Relaxed structures: Hf5NbN6

The amount of Sn in Hf5NbN6 was varied, by putting it in place of one Hf atom (site 2 of 2) in cells of 24 and 12 atoms. In each cell the atoms and the lattice relaxed.

Hf5NbN6 (R32), relaxed in r2SCAN-L (VASP):
{"group": "R32", "cell": {"a": 5.396, "c": 16.337}, "sites": [["Hf", "6c", 0, 0, 0.3338], ["Hf", "9e", 0, 0.6646, 0.5], ["N", "18f", 0.0001, 0.333, 0.4166], ["Nb", "3a", 0, 0, 0]]}

Hf5NbN6 (R32), relaxed in r2SCAN+SOC (our DFT code):
{"group": "R32", "cell": {"a": 5.397, "c": 16.318}, "sites": [["Hf", "6c", 0, 0, 0.3338], ["Hf", "9e", 0, 0.6648, 0.5], ["N", "18f", 0.0003, 0.3329, 0.0832], ["Nb", "3a", 0, 0, 0]]}

Hf5NbN6 (R32), relaxed in HSE06 (our DFT code):
{"group": "R32", "cell": {"a": 5.397, "c": 16.244}, "sites": [["Hf", "6c", 0, 0, 0.3338], ["Hf", "9e", 0, 0.6649, 0.5], ["N", "18f", 0.0002, 0.3323, 0.0831], ["Nb", "3a", 0, 0, 0]]}

Sn substituting for Hf (site 2 of 2) in Hf5NbN6 (R32), 10% Sn, relaxed in r2SCAN (our DFT code):
{"group": "R3", "cell": {"a": 5.454, "c": 32.896}, "sites": [["Hf", "3a", 0, 0, 0.167], ["Hf", "3a", 0, 0, 0.3333], ["Hf", "3a", 0, 0, 0.6657], ["Hf", "9b", 0.0011, 0.3233, 0.7491], ["Hf", "9b", 0.0159, 0.3475, 0.5838], ["N", "9b", 0.0016, 0.6698, 0.2924], ["N", "9b", 0.0038, 0.6685, 0.0411], ["N", "9b", 0.0302, 0.696, 0.1223], ["N", "9b", 0.0364, 0.7007, 0.211], ["Nb", "3a", 0, 0, 0.0014], ["Nb", "3a", 0, 0, 0.5002], ["Sn", "3a", 0, 0, 0.8336]]}

Sn substituting for Hf (site 2 of 2) in Hf5NbN6 (R32), 10% Sn, relaxed in PBEsol (our DFT code):
{"group": "R3", "cell": {"a": 5.421, "c": 32.652}, "sites": [["Hf", "3a", 0, 0, 0.1669], ["Hf", "3a", 0, 0, 0.3333], ["Hf", "3a", 0, 0, 0.6659], ["Hf", "9b", 0.0006, 0.3254, 0.749], ["Hf", "9b", 0.0116, 0.344, 0.5841], ["N", "9b", 0.0003, 0.6637, 0.7075], ["N", "9b", 0.0005, 0.6682, 0.2926], ["N", "9b", 0.0272, 0.6923, 0.1226], ["N", "9b", 0.0316, 0.695, 0.2107], ["Nb", "3a", 0, 0, 0.0009], ["Nb", "3a", 0, 0, 0.5001], ["Sn", "3a", 0, 0, 0.8335]]}

Sn substituting for Hf (site 2 of 2) in Hf5NbN6 (R32), 10% Sn, relaxed in r2SCAN-L (VASP):
{"group": "R3", "cell": {"a": 5.451, "c": 32.941}, "sites": [["Hf", "3a", 0, 0, 0.167], ["Hf", "3a", 0, 0, 0.3333], ["Hf", "3a", 0, 0, 0.6657], ["Hf", "9b", 0.0015, 0.324, 0.749], ["Hf", "9b", 0.0153, 0.3469, 0.5839], ["N", "9b", 0.0001, 0.6374, 0.7888], ["N", "9b", 0.0017, 0.6643, 0.9591], ["N", "9b", 0.0035, 0.6673, 0.041], ["N", "9b", 0.0352, 0.7005, 0.2111], ["Nb", "3a", 0, 0, 0.0013], ["Nb", "3a", 0, 0, 0.5001], ["Sn", "3a", 0, 0, 0.8336]]}

Sn substituting for Hf (site 2 of 2) in Hf5NbN6 (R32), 10% Sn, relaxed in r2SCAN+SOC (our DFT code):
{"group": "R3", "cell": {"a": 5.451, "c": 32.883}, "sites": [["Hf", "3a", 0, 0, 0.167], ["Hf", "3a", 0, 0, 0.3333], ["Hf", "3a", 0, 0, 0.6657], ["Hf", "9b", 0.0012, 0.3236, 0.749], ["Hf", "9b", 0.0161, 0.3478, 0.5838], ["N", "9b", 0.0015, 0.665, 0.9591], ["N", "9b", 0.0037, 0.6683, 0.0411], ["N", "9b", 0.0299, 0.6958, 0.1222], ["N", "9b", 0.0368, 0.7012, 0.211], ["Nb", "3a", 0, 0, 0.0014], ["Nb", "3a", 0, 0, 0.5003], ["Sn", "3a", 0, 0, 0.8336]]}

Sn substituting for Hf (site 2 of 2) in Hf5NbN6 (R32), 10% Sn, relaxed in HSE06 (our DFT code):
{"group": "R3", "cell": {"a": 5.454, "c": 32.722}, "sites": [["Hf", "3a", 0, 0, 0.167], ["Hf", "3a", 0, 0, 0.3333], ["Hf", "3a", 0, 0, 0.6657], ["Hf", "9b", 0.0007, 0.3236, 0.7491], ["Hf", "9b", 0.0165, 0.3484, 0.5836], ["N", "9b", 0.0006, 0.6687, 0.2925], ["N", "9b", 0.0037, 0.6688, 0.0411], ["N", "9b", 0.0307, 0.6958, 0.1224], ["N", "9b", 0.0379, 0.7012, 0.2108], ["Nb", "3a", 0, 0, 0.0016], ["Nb", "3a", 0, 0, 0.5004], ["Sn", "3a", 0, 0, 0.8337]]}

Sn substituting for Hf (site 2 of 2) in Hf5NbN6 (R32), 20% Sn, relaxed in r2SCAN (our DFT code):
{"group": "R3", "cell": {"a": 5.528, "c": 16.523}, "sites": [["Hf", "3a", 0, 0, 0.6674], ["Hf", "9b", 0.0086, 0.6931, 0.1703], ["N", "9b", 0.0007, 0.3556, 0.419], ["N", "9b", 0.0449, 0.3374, 0.5791], ["Nb", "3a", 0, 0, 0.9915], ["Sn", "3a", 0, 0, 0.3361]]}

Sn substituting for Hf (site 2 of 2) in Hf5NbN6 (R32), 20% Sn, relaxed in PBEsol (our DFT code):
{"group": "R3", "cell": {"a": 5.499, "c": 16.381}, "sites": [["Hf", "3a", 0, 0, 0.3321], ["Hf", "9b", 0.0219, 0.6757, 0.4972], ["N", "9b", 0.0002, 0.3569, 0.581], ["N", "9b", 0.0045, 0.3723, 0.7535], ["Nb", "3a", 0, 0, 0.0078], ["Sn", "3a", 0, 0, 0.6648]]}

Sn substituting for Hf (site 2 of 2) in Hf5NbN6 (R32), 20% Sn, relaxed in r2SCAN-L (VASP):
{"group": "R3", "cell": {"a": 5.526, "c": 16.554}, "sites": [["Hf", "3a", 0, 0, 0.6679], ["Hf", "9b", 0.0099, 0.6926, 0.1698], ["N", "9b", 0.0018, 0.358, 0.4194], ["N", "9b", 0.0434, 0.3368, 0.579], ["Nb", "3a", 0, 0, 0.9919], ["Sn", "3a", 0, 0, 0.3356]]}

Sn substituting for Hf (site 2 of 2) in Hf5NbN6 (R32), 20% Sn, relaxed in r2SCAN+SOC (our DFT code):
{"group": "R3", "cell": {"a": 5.525, "c": 16.522}, "sites": [["Hf", "3a", 0, 0, 0.6675], ["Hf", "9b", 0.0086, 0.6931, 0.1703], ["N", "9b", 0.0007, 0.3556, 0.419], ["N", "9b", 0.0448, 0.3374, 0.579], ["Nb", "3a", 0, 0, 0.9915], ["Sn", "3a", 0, 0, 0.3362]]}

Sn substituting for Hf (site 2 of 2) in Hf5NbN6 (R32), 20% Sn, relaxed in HSE06 (our DFT code):
{"group": "R3", "cell": {"a": 5.526, "c": 16.447}, "sites": [["Hf", "3a", 0, 0, 0.3326], ["Hf", "9b", 0.0265, 0.6751, 0.4963], ["N", "9b", 0.0005, 0.3557, 0.5812], ["N", "9b", 0.0053, 0.3782, 0.754], ["Nb", "3a", 0, 0, 0.009], ["Sn", "3a", 0, 0, 0.6641]]}
